Relaxed structures: Cu2Sb

In Cu2Sb, one Cu atom in 16 (9-fold site) was replaced by Ni, Zn or Au. All runs used one cell of 24 atoms, in which the atoms and the lattice relaxed.

Ni substituting for Cu (9-fold site) in Cu2Sb (P4/nmm), 1 in 16, relaxed in PBEsol (Quantum ESPRESSO):
{"group": "I4mm", "cell": {"a": 7.85, "c": 12.144}, "sites": [["Cu", "2a", 0, 0, 0.6338], ["Cu", "4b", 0, 0.5, 0.1318], ["Cu", "8c", 0.2493, 0.2493, 0.3676], ["Cu", "8d", 0, 0.2481, 0.5014], ["Cu", "8d", 0, 0.249, 0.9982], ["Ni", "2a", 0, 0, 0.1351], ["Sb", "2a", 0, 0, 0.3455], ["Sb", "2a", 0, 0, 0.8474], ["Sb", "4b", 0, 0.5, 0.3483], ["Sb", "8c", 0.2437, 0.2437, 0.1523]]}

Zn substituting for Cu (9-fold site) in Cu2Sb (P4/nmm), 1 in 16, relaxed in PBEsol (Quantum ESPRESSO):
{"group": "I4mm", "cell": {"a": 7.977, "c": 12.032}, "sites": [["Cu", "2a", 0, 0, 0.6293], ["Cu", "4b", 0, 0.5, 0.1322], ["Cu", "8c", 0.2494, 0.2494, 0.8686], ["Cu", "8d", 0, 0.252, 0.0011], ["Cu", "8d", 0, 0.2529, 0.4988], ["Sb", "2a", 0, 0, 0.3525], ["Sb", "2a", 0, 0, 0.8492], ["Sb", "4b", 0, 0.5, 0.3482], ["Sb", "8c", 0.2443, 0.2443, 0.6511], ["Zn", "2a", 0, 0, 0.1299]]}

Au substituting for Cu (9-fold site) in Cu2Sb (P4/nmm), 1 in 16, relaxed in PBEsol (Quantum ESPRESSO):
{"group": "I4mm", "cell": {"a": 7.976, "c": 12.135}, "sites": [["Au", "2a", 0, 0, 0.1357], ["Cu", "2a", 0, 0, 0.6288], ["Cu", "4b", 0, 0.5, 0.1324], ["Cu", "8c", 0.2495, 0.2495, 0.8685], ["Cu", "8d", 0, 0.256, 0.4999], ["Cu", "8d", 0, 0.2574, 0.9973], ["Sb", "2a", 0, 0, 0.3595], ["Sb", "2a", 0, 0, 0.8484], ["Sb", "4b", 0, 0.5, 0.3467], ["Sb", "8c", 0.245, 0.245, 0.6517]]}
